Crystal record: RbCdIrBr5Cl (P1)

RbCdIrBr5Cl was built from RbCdIrCl6 (P312) by replacing 83.3% of the Cl by Br in an ordered pattern.

How was it computed?
We optimised the atoms and lattice with plane-wave HSE06 in our DFT code. For comparison we relaxed it with r2SCAN (our DFT code) and the machine-learned potential MACE-MPA-0+D3(BJ).

Computing times, on virtual CPUs of a shared AMD EPYC server
Method | k-points | One run
HSE06 (our DFT code) | 4×4×3 | 2.2 min on 2 CPUs
r2SCAN (our DFT code) | 5×5×4 | 3.1 min on 1 CPU
LAK (VASP) | 5×5×4 | not given
TM (VASP) | 5×5×4 | not given
HISS (our DFT code) | 3×3×2 | 2.2 min on 1 CPU
MACE-MPA-0+D3(BJ) | n/a | under 1 s on 1 CPU
One run is the wall time to compute the 9-atom cell from scratch, at fixed geometry with those k-points, plus any analysis of its bands, orbitals and charges, which differs between methods. Semilocal runs correct the energies, forces and stresses of HSE06 (our DFT code) and HISS (our DFT code) for a coarse k-mesh, and a single run's time leaves them out.

Spin-orbit coupling is left out of the properties listed below, though the crystal holds Ir. The formation energy's elemental references include the Br2 molecule.

Where are the atoms?
The crystal is triclinic (P1). Its primitive cell in extended XYZ format, in Å:
9
Lattice="6.8116 0.0492 -0.0935 -3.3632 5.9427 -0.0674 -0.1011 -0.1425 7.6216" pbc="T T T"
Br 2.411 0.172 5.201
Br 5.418 1.982 5.073
Br 2.347 3.683 5.149
Br 4.432 3.582 2.189
Br 4.18 0.092 2.236
Cl 1.381 2.04 2.41
Rb 0.078 0.135 0.118
Cd -0.032 3.891 3.738
Ir 3.349 1.927 3.703

What is known of its stability?
At 0 K, HSE06 finds no imaginary vibration at the zone centre, though MACE-MPA-0+D3(BJ) finds a vibration that is very soft or unstable.

What does the calculation predict?
Band gap (eV): HSE06 gives 3.39, r2SCAN gives 2.30
Formation energy (eV/atom): HSE06 gives −1.060, r2SCAN gives −1.123, MACE-MPA-0+D3(BJ) gives −1.073
Volume per atom (Å³): HSE06 gives 34.40, r2SCAN gives 33.89, MACE-MPA-0+D3(BJ) gives 33.35
Bulk modulus (GPa): MACE-MPA-0+D3(BJ) gives 14

In HSE06 the gap is nearly direct.